Relaxed structures: RbLuS2

In RbLuS2, every S atom was replaced by Se or Te. Each began in the structure of RbLuS2, and the atoms and the lattice relaxed within its symmetry.

RbLuS2 (R-3m), relaxed in PBEsol (VASP):
{"group": "R-3m", "cell": {"a": 3.936, "c": 22.648}, "sites": [["Lu", "3b", 0, 0, 0.5], ["Rb", "3a", 0, 0, 0], ["S", "6c", 0, 0, 0.2303]]}

RbLuSe2 (R-3m), relaxed in PBEsol (VASP):
{"group": "R-3m", "cell": {"a": 4.097, "c": 23.564}, "sites": [["Lu", "3b", 0, 0, 0.5], ["Rb", "3a", 0, 0, 0], ["Se", "6c", 0, 0, 0.2314]]}

RbLuSe2 (R-3m), held on the lattice of RbLuS2, relaxed in PBEsol (VASP):
{"group": "R-3m", "cell": {"a": 3.936, "c": 22.648}, "sites": [["Lu", "3b", 0, 0, 0.5], ["Rb", "3a", 0, 0, 0], ["Se", "6c", 0, 0, 0.2343]]}
